Relaxed structures: LaLu2NbO7

In LaLu2NbO7, every La atom was replaced by Sc, Ti or Y. Each began in the structure of LaLu2NbO7, and the atoms and the lattice relaxed within its symmetry.

LaLu2NbO7 (Cmcm), relaxed in r2SCAN (VASP):
{"group": "Cmcm", "cell": {"a": 10.507, "b": 7.393, "c": 7.518}, "sites": [["La", "4a", 0, 0, 0], ["Lu", "8g", 0.2312, 0.2834, 0.25], ["Nb", "4b", 0, 0.5, 0], ["O", "4c", 0, 0.4173, 0.25], ["O", "8g", 0.1441, 0.0199, 0.25], ["O", "16h", 0.1313, 0.3109, 0.5361]]}

Lu2ScNbO7 (Cmcm), unstable to distortion according to a learned potential, relaxed in PBEsol (VASP):
{"group": "Cmcm", "cell": {"a": 10.297, "b": 7.14, "c": 7.208}, "sites": [["Lu", "8g", 0.2271, 0.2899, 0.25], ["Nb", "4b", 0, 0.5, 0], ["O", "4c", 0, 0.4041, 0.25], ["O", "8g", 0.1267, 0.022, 0.25], ["O", "16h", 0.1315, 0.306, 0.5415], ["Sc", "4a", 0, 0, 0]]}

Lu2TiNbO7 (Cmcm), spin-polarized, unstable to distortion according to a learned potential, relaxed in PBEsol (VASP):
{"group": "Cmcm", "cell": {"a": 10.271, "b": 7.099, "c": 7.151}, "sites": [["Lu", "8g", 0.2262, 0.2924, 0.25], ["Nb", "4b", 0, 0.5, 0], ["O", "4c", 0, 0.401, 0.25], ["O", "8g", 0.1221, 0.0238, 0.25], ["O", "16h", 0.1321, 0.3063, 0.5438], ["Ti", "4a", 0, 0, 0]]}

YLu2NbO7 (Cmcm), unstable to distortion according to a learned potential, relaxed in PBEsol (VASP):
{"group": "Cmcm", "cell": {"a": 10.353, "b": 7.196, "c": 7.369}, "sites": [["Lu", "8g", 0.2288, 0.2876, 0.25], ["Nb", "4b", 0, 0.5, 0], ["O", "4c", 0, 0.412, 0.25], ["O", "8g", 0.1347, 0.0216, 0.25], ["O", "16h", 0.1309, 0.3056, 0.5383], ["Y", "4a", 0, 0, 0]]}

YLu2NbO7 (Cmcm), held on the lattice of LaLu2NbO7, relaxed in r2SCAN (VASP):
{"group": "Cmcm", "cell": {"a": 10.509, "b": 7.398, "c": 7.523}, "sites": [["Lu", "8g", 0.2331, 0.2797, 0.25], ["Nb", "4b", 0, 0.5, 0], ["O", "4c", 0, 0.4253, 0.25], ["O", "8g", 0.1359, 0.0185, 0.25], ["O", "16h", 0.13, 0.3071, 0.5328], ["Y", "4a", 0, 0, 0]]}

YLu2NbO7 (Cmcm), held on the lattice of LaLu2NbO7, relaxed in PBEsol (VASP):
{"group": "Cmcm", "cell": {"a": 10.447, "b": 7.331, "c": 7.491}, "sites": [["Lu", "8g", 0.2318, 0.2814, 0.25], ["Nb", "4b", 0, 0.5, 0], ["O", "4c", 0, 0.4229, 0.25], ["O", "8g", 0.1353, 0.0192, 0.25], ["O", "16h", 0.1303, 0.306, 0.534], ["Y", "4a", 0, 0, 0]]}
